Relaxed structures: AuGaTe2

One point defect at a time was put into AuGaTe2: Te vacancy (next to 1 Au and 3 Ga); Ga interstitial. The perfect cell has 36 atoms. Its lattice was held, and the atoms relaxed.

A neutral Te vacancy (next to 1 Au and 3 Ga) in AuGaTe2 (P3m1), 36-atom cell, relaxed in LDA (VASP):
{"group": "R3m", "cell": {"a": 13.176, "c": 21.167}, "sites": [["Au", "3a", 0, 0, 0.0623], ["Au", "3a", 0, 0, 0.3956], ["Au", "3a", 0, 0, 0.7506], ["Au", "18c", 0, 0.3389, 0.7225], ["Ga", "9b", 0.1542, 0.0771, 0.5597], ["Ga", "9b", 0.219, 0.438, 0.884], ["Ga", "9b", 0.2219, 0.4437, 0.5489], ["Te", "3a", 0, 0, 0.2643], ["Te", "3a", 0, 0, 0.9309], ["Te", "9b", 0.2193, 0.4387, 0.4246], ["Te", "9b", 0.2212, 0.4424, 0.7606], ["Te", "9b", 0.2221, 0.1111, 0.4331], ["Te", "18c", 0.0006, 0.3297, 0.5942]]}

A neutral Ga interstitial in AuGaTe2 (P3m1), 36-atom cell, relaxed in LDA (VASP):
{"group": "R3m", "cell": {"a": 13.176, "c": 21.167}, "sites": [["Au", "9b", 0.2085, 0.1042, 0.4997], ["Au", "9b", 0.2138, 0.1069, 0.178], ["Au", "9b", 0.2169, 0.1084, 0.8372], ["Ga", "3a", 0, 0, 0.1301], ["Ga", "9b", 0.1096, 0.2192, 0.9945], ["Ga", "9b", 0.1097, 0.5549, 0.9961], ["Ga", "9b", 0.1102, 0.2204, 0.6588], ["Te", "9b", 0.0954, 0.5477, 0.8736], ["Te", "9b", 0.1066, 0.5533, 0.2035], ["Te", "9b", 0.1081, 0.5541, 0.5388], ["Te", "9b", 0.2195, 0.1097, 0.7084], ["Te", "9b", 0.2198, 0.4396, 0.7092], ["Te", "9b", 0.2212, 0.4425, 0.0398]]}
